Relaxed structures: PbMoO4

In PbMoO4, one Mo atom in 4 was replaced by Nb, Ta or W. All runs used one cell of 24 atoms, in which the atoms and the lattice relaxed.

Nb substituting for Mo in PbMoO4 (I41/a), 1 in 4, spin-polarized, relaxed in r2SCAN:
24
Lattice="2.7125 -2.7106 5.9261 -2.7125 2.7106 5.9261 -5.4262 -5.4224 0" pbc="T T T"
O -4.058 -4.602 1.95
O -1.466 -0.798 1.984
Pb 0 -2.711 3.043
Mo -2.713 0 2.964
O -3.514 -1.253 3.94
O -1.912 1.252 3.94
O -3.526 -6.756 3.978
O -1.901 -4.089 3.978
O -4.625 -4.183 4.936
O -0.798 -1.264 4.965
Pb -2.684 -8.085 5.922
Mo -5.402 -5.436 5.927
Mo -0.025 -5.408 5.927
Pb -2.743 -2.759 5.922
O -4.133 -6.239 6.899
O -1.294 -4.605 6.899
O -4.217 -0.785 6.91
O -1.208 0.784 6.91
O -4.081 -3.532 7.877
O -1.248 -1.913 7.91
Pb -2.713 -5.422 8.812
Nb -5.426 -2.712 8.884
O -3.515 -3.951 10.862
O -1.915 -1.447 10.891

Nb substituting for Mo in PbMoO4 (I41/a), 1 in 4, spin-polarized, relaxed in PBEsol:
24
Lattice="2.7022 -2.6979 5.8773 -2.7022 2.6979 5.8773 -5.4037 -5.3952 0" pbc="T T T"
O -4.037 -4.565 1.925
O -1.453 -0.802 1.96
Mo -2.702 0 2.939
Pb 0 -2.698 3.01
O -3.506 -1.252 3.915
O -1.898 1.252 3.915
O -3.525 -6.721 3.954
O -1.879 -4.07 3.954
O -4.597 -4.153 4.883
O -0.808 -1.254 4.916
Pb -2.678 -8.048 5.874
Mo -5.38 -5.403 5.878
Mo -0.023 -5.387 5.878
Pb -2.725 -2.743 5.874
O -4.12 -6.218 6.852
O -1.283 -4.573 6.852
O -4.193 -0.794 6.861
O -1.211 0.795 6.861
O -4.068 -3.527 7.802
O -1.248 -1.896 7.837
Pb -2.702 -5.395 8.752
Nb -5.404 -2.697 8.81
O -3.508 -3.94 10.76
O -1.894 -1.444 10.793

Ta substituting for Mo in PbMoO4 (I41/a), 1 in 4, spin-polarized, relaxed in r2SCAN:
24
Lattice="2.7139 -2.7106 5.9249 -2.7139 2.7106 5.9249 -5.4286 -5.4221 0" pbc="T T T"
O -4.058 -4.599 1.946
O -1.467 -0.798 1.984
Pb 0 -2.711 3.045
Mo -2.714 0 2.964
O -3.515 -1.254 3.938
O -1.913 1.253 3.938
O -3.529 -6.751 3.981
O -1.9 -4.093 3.981
O -4.626 -4.182 4.933
O -0.798 -1.262 4.965
Pb -2.685 -8.085 5.919
Mo -5.401 -5.436 5.926
Mo -0.028 -5.408 5.926
Pb -2.744 -2.759 5.919
O -4.132 -6.241 6.897
O -1.297 -4.603 6.897
O -4.225 -0.785 6.911
O -1.204 0.785 6.911
O -4.085 -3.534 7.871
O -1.247 -1.913 7.909
Pb -2.715 -5.422 8.808
Ta -5.428 -2.711 8.88
O -3.517 -3.951 10.858
O -1.916 -1.449 10.89

Ta substituting for Mo in PbMoO4 (I41/a), 1 in 4, spin-polarized, relaxed in PBEsol:
24
Lattice="2.7048 -2.6985 5.8745 -2.7048 2.6985 5.8745 -5.4075 -5.3949 0" pbc="T T T"
O -4.04 -4.562 1.916
O -1.456 -0.802 1.958
Mo -2.704 0.001 2.937
Pb 0.001 -2.698 3.011
O -3.508 -1.251 3.914
O -1.9 1.253 3.914
O -3.528 -6.719 3.956
O -1.878 -4.072 3.956
O -4.597 -4.154 4.878
O -0.808 -1.252 4.917
Pb -2.68 -8.049 5.871
Mo -5.38 -5.403 5.877
Mo -0.027 -5.388 5.877
Pb -2.726 -2.742 5.871
O -4.121 -6.221 6.848
O -1.286 -4.57 6.848
O -4.203 -0.797 6.861
O -1.205 0.798 6.861
O -4.071 -3.531 7.791
O -1.248 -1.895 7.833
Pb -2.703 -5.395 8.746
Ta -5.408 -2.697 8.802
O -3.514 -3.938 10.753
O -1.896 -1.446 10.791

W substituting for Mo in PbMoO4 (I41/a), 1 in 4, relaxed in r2SCAN:
24
Lattice="2.7318 -2.7308 6.029 -2.7318 2.7308 6.029 -5.4627 -5.4607 0" pbc="T T T"
O -4.01 -4.7 2.027
O -1.46 -0.759 2.035
W -2.731 -5.461 3.014
Pb 0 -2.731 3.019
Mo -2.732 0 3.016
O -3.493 -6.741 4.002
O -1.969 -4.181 4.002
O -3.491 -1.272 3.996
O -1.973 1.273 3.996
O -4.698 -4.195 5.042
O -0.757 -1.274 5.051
Mo -5.456 -5.463 6.029
Mo -0.006 -5.459 6.029
Pb -2.731 -2.728 6.027
Pb -2.733 2.729 6.027
O -4.183 -6.223 7.007
O -1.279 -4.699 7.007
O -4.203 -0.759 7.015
O -1.26 0.759 7.015
O -4.184 -3.491 8.056
O -1.272 -1.972 8.064
Pb -2.731 -5.461 9.039
O -3.496 -3.997 11.071
O -1.974 -1.457 11.08

W substituting for Mo in PbMoO4 (I41/a), 1 in 4, relaxed in PBEsol:
24
Lattice="2.7185 -2.7175 5.9866 -2.7185 2.7175 5.9866 -5.4363 -5.4342 0" pbc="T T T"
O -3.995 -4.664 2.005
O -1.45 -0.769 2.013
W -2.718 -5.434 2.994
Pb 0 -2.717 2.998
Mo -2.718 0 2.994
O -3.49 -6.713 3.983
O -1.946 -4.156 3.983
O -3.487 -1.268 3.975
O -1.95 1.268 3.975
O -4.66 -4.174 4.997
O -0.766 -1.27 5.009
Mo -5.429 -5.437 5.986
Mo -0.007 -5.432 5.986
Pb -2.717 -2.714 5.985
Pb -2.72 2.714 5.985
O -4.16 -6.206 6.966
O -1.276 -4.663 6.966
O -4.183 -0.769 6.973
O -1.253 0.77 6.973
O -4.159 -3.487 7.991
O -1.268 -1.948 8
Pb -2.718 -5.434 8.976
O -3.495 -3.977 10.984
O -1.952 -1.447 10.995
